Monoclinic BiTaS2Se2 from first principles

The starting structure is that of MoS2 (R3m), with Mo replaced by equal parts of Bi and Ta and half of the S replaced by Se in one ordered arrangement.

Method
We optimised the atoms and lattice with plane-wave PBE+D3(BJ) in GPAW, keeping the symmetry. We then ran rSCAN (GPAW) on the result.

Computing times, on virtual CPUs of a shared server
Method | k-points | One run
PBE+D3(BJ) (GPAW) | 10×6×10 | 3.3 min on 8 CPUs
rSCAN (GPAW) | 10×6×10 | 8 min on 8 CPUs
One run is the wall time to compute the 6-atom cell from scratch, at fixed geometry with those k-points, plus any analysis of its bands, orbitals and charges, which differs between methods.

The density of states is a broadened average over interpolated bands, and can be 20% or more from the value at the Fermi level itself. The formation energy's elemental references include the S8 molecule. The k-mesh alone can make changes of about 3% in the density of states, so its trend here is hardly resolved.

Structure
The crystal is monoclinic (Cm). Its primitive cell in fractional coordinates:
a, b, c = 3.585, 6.639, 6.364 Å; α, β, γ = 98.82°, 106.36°, 90°
S 0.1287 0.3278 0.2574
S 0.3818 0.8512 0.7637
Se 0.8501 0.2409 0.7003
Se 0.6442 0.8974 0.2885
Ta 0.0116 0.014 0.0233
Bi 0.4855 0.5026 0.9709

Properties
Property | PBE+D3(BJ) | rSCAN
Formation energy (eV/atom) | −0.526 | n/a
Volume per atom (Å³) | 23.92 | n/a
Density of states at E_F (states/eV per atom) | 0.27 | 0.21

It has no band gap in PBE+D3(BJ), and the states at the Fermi level are mainly Se p and S p.